Orthorhombic NdCoSi4 from first principles

The starting structure is that of LuAlB4 (Cmmm), with Lu replaced by Nd, Al replaced by Co, and B replaced by Si.

VASP relaxed the atoms and the lattice in PBE, with PBE PAW potentials (Si, Co, Nd_3), a 520 eV cutoff, Gaussian smearing of 0.1 eV and 4×4×7 k-points along the computed cell's own vectors. The spins are collinear and spin–orbit coupling is left out, so no moment has an orbital part. An atom's moment is the part within a sphere round it, so the atoms' moments needn't add up to the cell's.

Computing times, on virtual CPUs of a shared Intel Xeon server
Method | k-points | Work | Runs | Total CPU time
PBE (VASP) | 4×4×7 | 1 cell of 12 atoms, relaxed | 7 | 3 h
A total includes any relaxation, mostly from another method's geometry, and further runs for band edges, spin states, other properties or references, whose cells and meshes can differ.

A machine-learned potential finds that the relaxed structure, once disturbed, distorts and gains about 136 meV per atom or more. The atoms moved far, or the cell changed much in shape, as it relaxed. So its bonds may not be those of the starting structure. The 4f electrons of Nd are frozen in the core, as in Nd³⁺, so no computed moment includes theirs. By Hund's rules the free ion has 3.27 μB, from spin and orbit together, and a crystal's field can lower that. The PBE formation energy is against the pure elements, each relaxed by the same method, and has no fitted corrections. In a test on known compounds, such values lay typically 0.05 eV per atom from measured enthalpies, and over 0.18 in one case of ten. It doesn't show whether the crystal is stable against other compounds.

Property | Method and value
Net spin moment of the 12-atom cell, without the 4f electrons of Nd | PBE gives 0.00 μB
Formation energy | PBE gives −0.180 eV/atom
Volume | PBE gives 17.77 Å³ per atom

In PBE the state given has no atom with a moment of 0.1 μB or more, and no gap or one of under 0.1 eV. Its spins started with sizes of 2.5 μB on Co. The crystal was first relaxed from a start with parallel spins, and two other patterns of signs were then tried at that geometry. Both ended with much the same moments as the first. An order that wasn't tried may lie lower. The relaxation kept the symmetry of the atoms and their starting spins. Any distortions of under 0.02 Å were then averaged out.

The crystal is orthorhombic, Cmmm (No. 65), with a = 10.480 Å, b = 11.221 Å, c = 3.626 Å. These and the sites are of the conventional cell, and the computed one has 12 atoms.

Element | Site | Position | Spin moment in PBE, without the 4f electrons of Nd (μB)
Si | 8q | 0.2754, 0.1462, 1/2 | 0.00
Si | 4j | 0, 0.4009, 1/2 | 0.00
Si | 4h | 0.1108, 0, 1/2 | 0.00
Co | 4g | 0.2427, 0, 0 | 0.00
Nd | 4i | 0, 0.1893, 0 | 0.00